Monoclinic Ba3SrC8 from first principles

Ba3SrC8 was modelled from BaC2 (C2/c) by replacing 25% of the Ba by Sr in an ordered pattern.

Method
We optimised the atoms and lattice with plane-wave r2SCAN in our DFT code, keeping the symmetry. We then ran G0W0@r2SCAN (VASP) on the result. For comparison we relaxed it with PBEsol (our DFT code).

Computing times, on virtual CPUs of a shared AMD EPYC server
Method | k-points | One run
r2SCAN (our DFT code) | 6×4×6 | 2.7 min on 1 CPU
PBEsol (our DFT code) | 6×4×6 | 89 s on 1 CPU
r2SCAN+D3(BJ)-ATM (our DFT code) | 6×4×6 | 95 s on 1 CPU
TASK (VASP) | 6×4×6 | not given
HSE06 (our DFT code) | 3×2×3 | 61 s on 1 CPU
G0W0@r2SCAN (VASP) | 4×2×4 | not given
evGW0@r2SCAN (VASP) | 2×2×2 | not given
One run is the wall time to compute the 12-atom cell from scratch, at fixed geometry with those k-points, plus any analysis of its bands, orbitals and charges, which differs between methods.

The G0W0@r2SCAN gap is rough, as its basis and k-mesh aren't fully converged. The formation energy's elemental references include diamond-cubic C.

Structure
{"space_group": "C2 (No. 5)", "abc_angstrom": [15.504, 4.634, 7.534], "angles": [90, 96.73, 90], "sites": [["C", "4c", 0.3485, 0.7197, 0.0977], ["C", "4c", 0.3527, 0.2166, 0.6178], ["C", "4c", 0.0935, 0.5135, 0.3761], ["C", "4c", 0.0941, 0.0467, 0.8376], ["Sr", "2b", 0, 0.0537, 0.5], ["Ba", "2a", 0, 0.5771, 0], ["Ba", "4c", 0.2525, 0.1882, 0.2555]]}

Properties
Property | Method and value
Band gap (eV) | r2SCAN gives 2.53, G0W0@r2SCAN gives 4.17, PBEsol gives 2.09
Formation energy (eV/atom) | r2SCAN gives −0.178, PBEsol gives 0.119
Volume per atom (Å³) | r2SCAN gives 22.40, PBEsol gives 21.56
Mean static permittivity | r2SCAN gives 9.7, PBEsol gives 10.3

In r2SCAN the gap is indirect; the valence edge is mainly C p; the conduction edge is mainly C p and Ba d. The self-consistent evGW0@r2SCAN in the program VASP gives a band gap of 4.35 eV.

Stability
At 0 K, r2SCAN finds no imaginary vibration at the zone centre. Its r2SCAN energy of mixing from BaC2 and SrC2 in the C2/c structure is +4 meV/atom.